Relaxed structures: Cu5Al4

Films of Cu5Al4 with (110) faces were cut to different thicknesses. Each has the bulk's composition, and bare surfaces. Indices refer to the conventional cell of the ordered crystal (I4/mmm). On the cubic axes of the simpler crystal in which Al and Cu aren't told apart, (110) is of the type {100}. The in-plane lattice was held at the bulk's, and all atoms relaxed.

The (110) surface of Cu5Al4 (I4/mmm), 5.6 Å film, relaxed in r2SCAN:
9
Lattice="5.8783 0.0098 0 -1.1841 3.5285 0 0 0 16.721" pbc="T T F"
Al 3.612 1.212 6.585
Al 1.083 2.326 6.585
Cu 0 0 6.676
Cu 1.798 0.603 8.36
Cu -0.592 1.764 8.36
Cu 2.896 2.935 8.36
Cu 0 0 10.045
Al 3.612 1.212 10.136
Al 1.083 2.326 10.136

The (110) surface of Cu5Al4 (I4/mmm), 5.6 Å film, relaxed in PBEsol:
9
Lattice="5.8757 0.0138 0 -1.1811 3.5196 0 0 0 16.721" pbc="T T F"
Al 3.623 1.216 6.561
Al 1.071 2.317 6.561
Cu 0 0 6.687
Cu 1.802 0.605 8.36
Cu -0.591 1.76 8.36
Cu 2.893 2.929 8.36
Cu 0 0 10.034
Al 3.623 1.216 10.16
Al 1.071 2.317 10.16

The (110) surface of Cu5Al4 (I4/mmm), 5.6 Å film, relaxed in r2SCAN+rVV10:
9
Lattice="5.8623 0.0099 0 -1.1808 3.5186 0 0 0 16.721" pbc="T T F"
Al 3.605 1.21 6.576
Al 1.077 2.319 6.576
Cu 0 0 6.68
Cu 1.794 0.602 8.36
Cu -0.59 1.759 8.36
Cu 2.887 2.926 8.36
Cu 0 0 10.041
Al 3.605 1.21 10.145
Al 1.077 2.319 10.145

The (110) surface of Cu5Al4 (I4/mmm), 11.1 Å film, relaxed in r2SCAN:
18
Lattice="5.8783 0.0098 0 -1.1841 3.5285 0 0 0 22.2825" pbc="T T F"
Al 3.6 1.208 6.538
Al 1.095 2.33 6.538
Cu 0 0 6.667
Cu 1.787 0.6 8.375
Cu -0.592 1.764 8.365
Cu 2.907 2.939 8.375
Al 3.608 1.211 10.133
Al 1.086 2.327 10.133
Cu 0 0 10.219
Al 1.678 0.563 12.15
Cu -0.592 1.764 12.063
Al 3.016 2.975 12.15
Cu 0 0 13.917
Cu 3.499 1.174 13.907
Cu 1.195 2.364 13.907
Cu -0.592 1.764 15.615
Al 1.687 0.566 15.745
Al 3.008 2.972 15.745

The (110) surface of Cu5Al4 (I4/mmm), 11.1 Å film, relaxed in PBEsol:
18
Lattice="5.8757 0.0138 0 -1.1811 3.5196 0 0 0 22.2825" pbc="T T F"
Al 3.612 1.212 6.527
Al 1.083 2.321 6.527
Cu 0 0 6.687
Cu 1.787 0.6 8.374
Cu -0.591 1.76 8.37
Cu 2.908 2.934 8.374
Al 3.612 1.212 10.128
Al 1.082 2.321 10.128
Cu 0 0 10.214
Cu -0.591 1.76 12.068
Al 1.673 0.561 12.154
Al 3.022 2.972 12.154
Cu 0 0 13.912
Cu 3.498 1.174 13.909
Cu 1.196 2.359 13.909
Cu -0.591 1.76 15.596
Al 1.673 0.562 15.756
Al 3.021 2.972 15.756

The (110) surface of Cu5Al4 (I4/mmm), 11.1 Å film, relaxed in r2SCAN+rVV10:
18
Lattice="5.8623 0.0099 0 -1.1808 3.5186 0 0 0 22.2825" pbc="T T F"
Al 3.593 1.206 6.537
Al 1.088 2.323 6.537
Cu 0 0 6.674
Cu 1.782 0.598 8.378
Cu -0.59 1.759 8.371
Cu 2.9 2.931 8.378
Al 3.599 1.208 10.134
Al 1.083 2.321 10.134
Cu 0 0 10.22
Al 1.673 0.562 12.148
Cu -0.59 1.759 12.063
Al 3.008 2.967 12.148
Cu 0 0 13.912
Cu 3.49 1.171 13.905
Cu 1.191 2.357 13.905
Cu -0.59 1.759 15.608
Al 1.679 0.563 15.746
Al 3.003 2.965 15.746

The (110) surface of Cu5Al4 (I4/mmm), 16.7 Å film, relaxed in r2SCAN:
27
Lattice="5.8783 0.0098 0 -1.1841 3.5285 0 0 0 27.8441" pbc="T T F"
Al 3.597 1.207 6.538
Al 1.097 2.331 6.538
Cu 0 0 6.667
Cu 1.791 0.601 8.37
Cu -0.592 1.764 8.357
Cu 2.903 2.937 8.37
Al 3.605 1.21 10.127
Al 1.089 2.328 10.127
Cu 0 0 10.214
Al 1.683 0.565 12.147
Cu -0.592 1.764 12.053
Al 3.011 2.974 12.147
Cu 0 0 13.922
Cu 3.517 1.18 13.922
Cu 1.177 2.358 13.922
Al 1.683 0.565 15.697
Al 3.011 2.974 15.697
Cu -0.592 1.764 15.791
Cu 0 0 17.63
Al 3.605 1.21 17.717
Al 1.089 2.328 17.717
Cu 1.791 0.601 19.474
Cu -0.592 1.764 19.487
Cu 2.903 2.937 19.474
Cu 0 0 21.177
Al 3.597 1.207 21.306
Al 1.097 2.331 21.306

The (110) surface of Cu5Al4 (I4/mmm), 16.7 Å film, relaxed in PBEsol:
27
Lattice="5.8757 0.0138 0 -1.1811 3.5196 0 0 0 27.8441" pbc="T T F"
Al 3.61 1.211 6.532
Al 1.085 2.322 6.532
Cu 0 0 6.69
Cu 1.791 0.601 8.374
Cu -0.591 1.76 8.368
Cu 2.904 2.932 8.374
Al 3.608 1.211 10.126
Al 1.087 2.323 10.126
Cu 0 0 10.216
Cu -0.591 1.76 12.06
Al 1.678 0.563 12.154
Al 3.016 2.97 12.154
Cu 0 0 13.922
Cu 3.521 1.182 13.922
Cu 1.174 2.352 13.922
Al 1.678 0.563 15.69
Al 3.016 2.97 15.69
Cu -0.591 1.76 15.784
Cu 0 0 17.628
Al 3.608 1.211 17.718
Al 1.087 2.323 17.718
Cu 1.791 0.601 19.47
Cu -0.591 1.76 19.476
Cu 2.904 2.932 19.47
Cu 0 0 21.154
Al 3.61 1.211 21.312
Al 1.085 2.322 21.312

The (110) surface of Cu5Al4 (I4/mmm), 16.7 Å film, relaxed in r2SCAN+rVV10:
27
Lattice="5.8623 0.0099 0 -1.1808 3.5186 0 0 0 27.8441" pbc="T T F"
Al 3.59 1.205 6.547
Al 1.092 2.324 6.547
Cu 0 0 6.684
Cu 1.786 0.599 8.382
Cu -0.59 1.759 8.372
Cu 2.895 2.929 8.382
Al 3.595 1.207 10.136
Al 1.086 2.322 10.136
Cu 0 0 10.222
Cu -0.59 1.759 12.059
Al 1.678 0.563 12.151
Al 3.003 2.965 12.151
Cu 0 0 13.922
Cu 3.509 1.178 13.922
Cu 1.173 2.351 13.922
Al 1.678 0.563 15.693
Al 3.003 2.965 15.693
Cu -0.59 1.759 15.785
Cu 0 0 17.622
Al 3.595 1.207 17.708
Al 1.086 2.322 17.708
Cu 1.786 0.599 19.462
Cu -0.59 1.759 19.472
Cu 2.895 2.929 19.462
Cu 0 0 21.16
Al 3.59 1.205 21.297
Al 1.092 2.324 21.297

The (110) surface of Cu5Al4 (I4/mmm), 22.2 Å film, relaxed in r2SCAN:
36
Lattice="5.8783 0.0098 0 -1.1841 3.5285 0 0 0 33.4056" pbc="T T F"
Al 3.599 1.208 6.542
Al 1.096 2.331 6.542
Cu 0 0 6.668
Cu 1.791 0.601 8.374
Cu -0.592 1.764 8.362
Cu 2.903 2.937 8.374
Al 3.607 1.211 10.129
Al 1.087 2.328 10.129
Cu 0 0 10.217
Al 1.682 0.565 12.144
Cu -0.592 1.764 12.056
Al 3.012 2.974 12.144
Cu 0 0 13.917
Cu 3.515 1.18 13.921
Cu 1.179 2.359 13.921
Al 1.681 0.564 15.694
Al 3.013 2.974 15.694
Cu -0.592 1.764 15.787
Cu 0 0 17.619
Al 3.605 1.21 17.712
Al 1.089 2.328 17.712
Cu 1.771 0.594 19.485
Cu -0.592 1.764 19.489
Cu 2.923 2.944 19.485
Cu 0 0 21.35
Al 3.604 1.209 21.262
Al 1.09 2.329 21.262
Cu -0.592 1.764 23.188
Al 1.679 0.563 23.277
Al 3.015 2.975 23.277
Cu 0 0 25.044
Cu 3.495 1.173 25.032
Cu 1.199 2.365 25.032
Cu -0.592 1.764 26.737
Al 1.688 0.566 26.863
Al 3.007 2.972 26.863

The (110) surface of Cu5Al4 (I4/mmm), 22.2 Å film, relaxed in PBEsol:
36
Lattice="5.8757 0.0138 0 -1.1811 3.5196 0 0 0 33.4056" pbc="T T F"
Al 3.614 1.213 6.528
Al 1.081 2.321 6.528
Cu 0 0 6.689
Cu 1.79 0.601 8.373
Cu -0.591 1.76 8.371
Cu 2.905 2.933 8.373
Al 3.61 1.211 10.126
Al 1.085 2.322 10.126
Cu 0 0 10.218
Cu -0.591 1.76 12.065
Al 1.677 0.563 12.153
Al 3.018 2.971 12.153
Cu 0 0 13.921
Cu 3.517 1.18 13.924
Cu 1.177 2.353 13.924
Al 1.677 0.563 15.69
Al 3.018 2.971 15.69
Cu -0.591 1.76 15.783
Cu 0 0 17.623
Al 3.608 1.211 17.715
Al 1.086 2.323 17.715
Cu 1.768 0.593 19.482
Cu -0.591 1.76 19.485
Cu 2.927 2.94 19.482
Cu 0 0 21.341
Al 3.608 1.211 21.252
Al 1.086 2.323 21.252
Cu -0.591 1.76 23.188
Al 1.675 0.562 23.279
Al 3.019 2.971 23.279
Cu 0 0 25.035
Cu 3.495 1.173 25.032
Cu 1.199 2.36 25.032
Cu -0.591 1.76 26.717
Al 1.671 0.561 26.878
Al 3.023 2.973 26.878

The (110) surface of Cu5Al4 (I4/mmm), 22.2 Å film, relaxed in r2SCAN+rVV10:
36
Lattice="5.8623 0.0099 0 -1.1808 3.5186 0 0 0 33.4056" pbc="T T F"
Al 3.591 1.205 6.559
Al 1.09 2.323 6.559
Cu 0 0 6.693
Cu 1.786 0.599 8.393
Cu -0.59 1.759 8.384
Cu 2.895 2.929 8.393
Al 3.598 1.207 10.146
Al 1.084 2.321 10.146
Cu 0 0 10.232
Cu -0.59 1.759 12.07
Al 1.678 0.563 12.156
Al 3.004 2.965 12.156
Cu 0 0 13.924
Cu 3.507 1.177 13.928
Cu 1.174 2.352 13.928
Al 1.676 0.563 15.696
Al 3.005 2.966 15.696
Cu -0.59 1.759 15.788
Cu 0 0 17.618
Al 3.596 1.207 17.709
Al 1.086 2.322 17.709
Cu 1.765 0.592 19.477
Cu -0.59 1.759 19.482
Cu 2.917 2.936 19.477
Al 3.594 1.206 21.25
Al 1.087 2.322 21.25
Cu 0 0 21.336
Cu -0.59 1.759 23.173
Al 1.674 0.562 23.26
Al 3.007 2.967 23.26
Cu 0 0 25.022
Cu 3.486 1.17 25.012
Cu 1.196 2.359 25.012
Cu -0.59 1.759 26.712
Al 1.681 0.564 26.847
Al 3.001 2.965 26.847
